Relaxed structures: Zr3Si3N8

In Zr3Si3N8, every Si atom was replaced by Ge or Sn. Each began in the structure of Zr3Si3N8, and the atoms and the lattice relaxed within its symmetry.

Zr3Ge3N8 (R3), held on the lattice of Zr3Si3N8, relaxed in PBE (VASP):
{"group": "R3", "cell": {"a": 9.298, "c": 6.747}, "sites": [["Ge", "9b", 0.1871, 0.7418, 0.556], ["N", "3a", 0, 0, 0.5426], ["N", "3a", 0, 0, 0.9632], ["N", "9b", 0.0276, 0.4724, 0.0357], ["N", "9b", 0.1117, 0.7637, 0.8039], ["Zr", "9b", 0.2038, 0.7723, 0.1024]]}
